Computed properties of Lu2AsBi (R-3m)

Lu2AsBi was derived from Lu2PBi (R-3m; itself made from ScP by substitution) by replacing P by As.

Method
Structure relaxed by PBEsol in the program VASP. Relaxed separately: the machine-learned potential MACE-MPA-0.

Computing times, on virtual CPUs of a shared server
Method | k-points | One run
PBEsol (VASP) | 11×11×11 | 2 min on 2 CPUs
SCAN (VASP) | 11×11×11 | 4.8 min on 4 CPUs
MACE-MPA-0 | n/a | under 1 s on 1 CPU
One run is the wall time to compute the 4-atom cell from scratch, at fixed geometry with those k-points, plus any analysis of its bands, orbitals and charges, which differs between methods.

The density of states is a broadened average over interpolated bands, and can be 20% or more from the value at the Fermi level itself. The Fermi velocity is from interpolated bands, which at times puts it 10 to 20% too low.

Structure
data_Lu2AsBi
_symmetry_space_group_name_H-M 'R-3m'
_symmetry_Int_Tables_number 166
_cell_length_a 4.118
_cell_length_b 4.118
_cell_length_c 20.649
_cell_angle_alpha 90
_cell_angle_beta 90
_cell_angle_gamma 120
loop_
_atom_site_label
_atom_site_fract_x
_atom_site_fract_y
_atom_site_fract_z
As1 0 0 0.5
Lu1 0 0 0.2416
Bi1 0 0 0

Properties
Property | PBEsol | MACE-MPA-0
Formation energy (eV/atom) | −1.082 | −1.088
Volume per atom (Å³) | 25.28 | 26.31
Bulk modulus (GPa) | n/a | 65
Density of states at E_F (states/eV per atom) | 0.19 | n/a
Shear modulus (GPa) | n/a | 37
Debye temperature from elasticity (K) | n/a | 213
Highest phonon at Γ (cm⁻¹) | n/a | 170
Mean Fermi velocity (10⁵ m/s) | 7.0 | n/a

It has no band gap in PBEsol, and the states at the Fermi level are mainly Lu d and Bi p.

Stability
At 0 K, local-orbital PBE+D3 in the program CP2K finds no imaginary vibration at the zone centre.